Relaxed structures: Zn3SSe2

In Zn3SSe2, every Zn atom was replaced by Mg, Cd or Hg. Each began in the structure of Zn3SSe2, and the atoms and the lattice relaxed within its symmetry.

Zn3SSe2 (Imm2), relaxed in PBEsol (VASP):
{"group": "Imm2", "cell": {"a": 3.921, "b": 11.766, "c": 5.541}, "sites": [["S", "2a", 0, 0, 0.2519], ["Se", "4d", 0, 0.3344, 0.2489], ["Zn", "2b", 0, 0.5, 0.9841], ["Zn", "4d", 0, 0.1605, 0.0081]]}

Hg3SSe2 (Imm2), relaxed in PBEsol (VASP):
{"group": "Imm2", "cell": {"a": 4.284, "b": 12.865, "c": 6.054}, "sites": [["Hg", "2b", 0, 0.5, 0.9868], ["Hg", "4d", 0, 0.1609, 0.007], ["S", "2a", 0, 0, 0.2525], ["Se", "4d", 0, 0.334, 0.2483]]}
